Relaxed structures: PbHgTe2

Hydrostatic pressure was applied to PbHgTe2. The atoms and the lattice relaxed at each pressure.

PbHgTe2 (R-3m), unstable to distortion according to a learned potential, relaxed in vdW-DF-cx (SIESTA):
{"group": "R-3m", "cell": {"a": 4.443, "c": 21.6}, "sites": [["Hg", "3b", 0, 0, 0.5], ["Pb", "3a", 0, 0, 0], ["Te", "6c", 0, 0, 0.2434]]}

PbHgTe2 (R-3m), at 1 GPa, relaxed in PBEsol (VASP):
{"group": "R-3m", "cell": {"a": 4.387, "c": 21.232}, "sites": [["Hg", "3b", 0, 0, 0.5], ["Pb", "3a", 0, 0, 0], ["Te", "6c", 0, 0, 0.2445]]}

PbHgTe2 (R-3m), at 1 GPa, relaxed in vdW-DF-cx (SIESTA):
{"group": "R-3m", "cell": {"a": 4.416, "c": 21.403}, "sites": [["Hg", "3b", 0, 0, 0.5], ["Pb", "3a", 0, 0, 0], ["Te", "6c", 0, 0, 0.2433]]}

PbHgTe2 (R-3m), at 2 GPa, relaxed in PBEsol (VASP):
{"group": "R-3m", "cell": {"a": 4.362, "c": 21.104}, "sites": [["Hg", "3b", 0, 0, 0.5], ["Pb", "3a", 0, 0, 0], ["Te", "6c", 0, 0, 0.2445]]}

PbHgTe2 (R-3m), at 2 GPa, relaxed in vdW-DF-cx (SIESTA):
{"group": "R-3m", "cell": {"a": 4.395, "c": 21.278}, "sites": [["Hg", "3b", 0, 0, 0.5], ["Pb", "3a", 0, 0, 0], ["Te", "6c", 0, 0, 0.2434]]}

PbHgTe2 (R-3m), at 3 GPa, relaxed in r2SCAN (VASP):
{"group": "R-3m", "cell": {"a": 4.399, "c": 21.254}, "sites": [["Hg", "3b", 0, 0, 0.5], ["Pb", "3a", 0, 0, 0], ["Te", "6c", 0, 0, 0.245]]}

PbHgTe2 (R-3m), at 3 GPa, relaxed in PBEsol (VASP):
{"group": "R-3m", "cell": {"a": 4.339, "c": 20.985}, "sites": [["Hg", "3b", 0, 0, 0.5], ["Pb", "3a", 0, 0, 0], ["Te", "6c", 0, 0, 0.2445]]}

PbHgTe2 (R-3m), at 3 GPa, relaxed in vdW-DF-cx (SIESTA):
{"group": "R-3m", "cell": {"a": 4.374, "c": 21.144}, "sites": [["Hg", "3b", 0, 0, 0.5], ["Pb", "3a", 0, 0, 0], ["Te", "6c", 0, 0, 0.2436]]}
